SmLaRh2Ni2 (Imm2)

This crystal was modelled from SmLaRh2Pt2 (Imm2; itself made from SmRh2 by substitution) by replacing Pt by Ni.

Method
Structure relaxed by PBEsol in the program VASP. Also run on that structure: PBE+U (our DFT code; an effective U of 6 eV on Sm f (orthogonalised atomic orbitals)). Relaxed separately: the machine-learned potential PET-OMat-S.

Computing times, on virtual CPUs of a shared Intel Xeon (Granite Rapids) server
Method | k-points | One run
PBEsol (VASP) | 10×10×10 | not given
PBE+U (our DFT code) | 10×10×10 | 6.4 min on 4 CPUs
PET-OMat-S | n/a | under 1 s on 1 CPU
One run is the wall time to compute the 6-atom cell from scratch, at fixed geometry with those k-points, plus any analysis of its bands, orbitals and charges, which differs between methods.

The density of states is a broadened average over interpolated bands, and can be 20% or more from the value at the Fermi level itself. PBEsol: Without U the 4f levels lie too near the Fermi level. PBE+U: An open 4f shell can settle in one of several states, which need not be the lowest. The spins were started parallel, and another order may lie lower.

Structure
The crystal is orthorhombic, Imm2 (No. 44), with a = 5.061 Å, b = 5.384 Å, c = 7.297 Å. Its sites are Rh 4d (0, 0.249, 0.624); La 2a (0, 0, 0.002); Sm 2b (0, 1/2, 0.249); Ni 4c (0.250, 0, 0.375).

Properties
Formation energy (eV/atom): PBEsol gives −0.498, PET-OMat-S gives −0.537
Spin moment per atom (μB): PBEsol gives 0.92, PBE+U gives 0.98
Volume per atom (Å³): PBEsol gives 16.57, PET-OMat-S gives 17.42
Bulk modulus (GPa): PET-OMat-S gives 117
Density of states at E_F (states/eV per atom): PBEsol gives 2.14, PBE+U gives 0.61

It has no band gap in PBEsol, and the states at the Fermi level are mainly Sm f.

Stability
At 0 K, PET-OMat-S finds no imaginary vibration in a supercell of 48 atoms.